Relaxed structures: Pt2PdNiSi4

In Pt2PdNiSi4, every Ni atom was replaced by Ti, Co or Ru. Each began in the structure of Pt2PdNiSi4, and the atoms and the lattice relaxed within its symmetry.

Pt2PdTiSi4 (Pm), held on the lattice of Pt2PdNiSi4, relaxed in PBE (Quantum ESPRESSO):
{"group": "Pm", "cell": {"a": 5.503, "b": 3.545, "c": 5.952, "beta": 90.26}, "sites": [["Pd", "1a", 0.0134, 0, 0.1841], ["Pt", "1a", 0.5097, 0, 0.3277], ["Pt", "1b", 0.9937, 0.5, 0.8001], ["Si", "1a", 0.1589, 0, 0.5776], ["Si", "1a", 0.6661, 0, 0.9328], ["Si", "1b", 0.3434, 0.5, 0.0794], ["Si", "1b", 0.8293, 0.5, 0.4124], ["Ti", "1b", 0.4856, 0.5, 0.6858]]}
